Relaxed structures: TiRuRhIn

In TiRuRhIn, every In atom was replaced by Mg or Sn. Each began in the structure of TiRuRhIn, and the atoms and the lattice relaxed within its symmetry.

TiRuRhIn (F-43m), relaxed in LDA (VASP):
{"group": "F-43m", "cell": {"a": 6.188}, "sites": [["In", "4b", 0, 0, 0.5], ["Rh", "4d", 0.25, 0.25, 0.75], ["Ru", "4c", 0.25, 0.25, 0.25], ["Ti", "4a", 0, 0, 0]]}

TiRuRhIn (F-43m), relaxed in r2SCAN-L (VASP):
{"group": "F-43m", "cell": {"a": 6.297}, "sites": [["In", "4b", 0, 0, 0.5], ["Rh", "4d", 0.25, 0.25, 0.75], ["Ru", "4c", 0.25, 0.25, 0.25], ["Ti", "4a", 0, 0, 0]]}

TiRuRhIn (F-43m), relaxed in revTPSS (VASP):
{"group": "F-43m", "cell": {"a": 6.242}, "sites": [["In", "4b", 0, 0, 0.5], ["Rh", "4d", 0.25, 0.25, 0.75], ["Ru", "4c", 0.25, 0.25, 0.25], ["Ti", "4a", 0, 0, 0]]}

TiRuRhMg (F-43m), relaxed in PBEsol (our DFT code):
{"group": "F-43m", "cell": {"a": 6.111}, "sites": [["Mg", "4b", 0, 0, 0.5], ["Rh", "4d", 0.25, 0.25, 0.75], ["Ru", "4c", 0.25, 0.25, 0.25], ["Ti", "4a", 0, 0, 0]]}

TiRuRhMg (F-43m), relaxed in LDA (VASP):
{"group": "F-43m", "cell": {"a": 6.063}, "sites": [["Mg", "4b", 0, 0, 0.5], ["Rh", "4d", 0.25, 0.25, 0.75], ["Ru", "4c", 0.25, 0.25, 0.25], ["Ti", "4a", 0, 0, 0]]}

TiRuRhMg (F-43m), relaxed in r2SCAN-L (VASP):
{"group": "F-43m", "cell": {"a": 6.164}, "sites": [["Mg", "4b", 0, 0, 0.5], ["Rh", "4d", 0.25, 0.25, 0.75], ["Ru", "4c", 0.25, 0.25, 0.25], ["Ti", "4a", 0, 0, 0]]}

TiRuRhMg (F-43m), relaxed in revTPSS (VASP):
{"group": "F-43m", "cell": {"a": 6.125}, "sites": [["Mg", "4b", 0, 0, 0.5], ["Rh", "4d", 0.25, 0.25, 0.75], ["Ru", "4c", 0.25, 0.25, 0.25], ["Ti", "4a", 0, 0, 0]]}

TiRuRhSn (F-43m), unstable to distortion according to a learned potential, relaxed in PBEsol (our DFT code):
{"group": "F-43m", "cell": {"a": 6.251}, "sites": [["Rh", "4d", 0.25, 0.25, 0.75], ["Ru", "4c", 0.25, 0.25, 0.25], ["Sn", "4b", 0, 0, 0.5], ["Ti", "4a", 0, 0, 0]]}

TiRuRhSn (F-43m), unstable to distortion according to a learned potential, relaxed in LDA (VASP):
{"group": "F-43m", "cell": {"a": 6.212}, "sites": [["Rh", "4d", 0.25, 0.25, 0.75], ["Ru", "4c", 0.25, 0.25, 0.25], ["Sn", "4b", 0, 0, 0.5], ["Ti", "4a", 0, 0, 0]]}

TiRuRhSn (F-43m), unstable to distortion according to a learned potential, relaxed in r2SCAN-L (VASP):
{"group": "F-43m", "cell": {"a": 6.314}, "sites": [["Rh", "4d", 0.25, 0.25, 0.75], ["Ru", "4c", 0.25, 0.25, 0.25], ["Sn", "4b", 0, 0, 0.5], ["Ti", "4a", 0, 0, 0]]}

TiRuRhSn (F-43m), unstable to distortion according to a learned potential, relaxed in revTPSS (VASP):
{"group": "F-43m", "cell": {"a": 6.254}, "sites": [["Rh", "4d", 0.25, 0.25, 0.75], ["Ru", "4c", 0.25, 0.25, 0.25], ["Sn", "4b", 0, 0, 0.5], ["Ti", "4a", 0, 0, 0]]}

TiRuRhMg (F-43m), held on the lattice of TiRuRhIn, relaxed in r2SCAN (our DFT code):
{"group": "F-43m", "cell": {"a": 6.264}, "sites": [["Mg", "4b", 0, 0, 0.5], ["Rh", "4d", 0.25, 0.25, 0.75], ["Ru", "4c", 0.25, 0.25, 0.25], ["Ti", "4a", 0, 0, 0]]}

TiRuRhMg (F-43m), held on the lattice of TiRuRhIn, relaxed in PBEsol (our DFT code):
{"group": "F-43m", "cell": {"a": 6.231}, "sites": [["Mg", "4b", 0, 0, 0.5], ["Rh", "4d", 0.25, 0.25, 0.75], ["Ru", "4c", 0.25, 0.25, 0.25], ["Ti", "4a", 0, 0, 0]]}

TiRuRhMg (F-43m), held on the lattice of TiRuRhIn, relaxed in LDA (VASP):
{"group": "F-43m", "cell": {"a": 6.188}, "sites": [["Mg", "4b", 0, 0, 0.5], ["Rh", "4d", 0.25, 0.25, 0.75], ["Ru", "4c", 0.25, 0.25, 0.25], ["Ti", "4a", 0, 0, 0]]}

TiRuRhMg (F-43m), held on the lattice of TiRuRhIn, relaxed in r2SCAN-L (VASP):
{"group": "F-43m", "cell": {"a": 6.297}, "sites": [["Mg", "4b", 0, 0, 0.5], ["Rh", "4d", 0.25, 0.25, 0.75], ["Ru", "4c", 0.25, 0.25, 0.25], ["Ti", "4a", 0, 0, 0]]}

TiRuRhMg (F-43m), held on the lattice of TiRuRhIn, relaxed in revTPSS (VASP):
{"group": "F-43m", "cell": {"a": 6.242}, "sites": [["Mg", "4b", 0, 0, 0.5], ["Rh", "4d", 0.25, 0.25, 0.75], ["Ru", "4c", 0.25, 0.25, 0.25], ["Ti", "4a", 0, 0, 0]]}
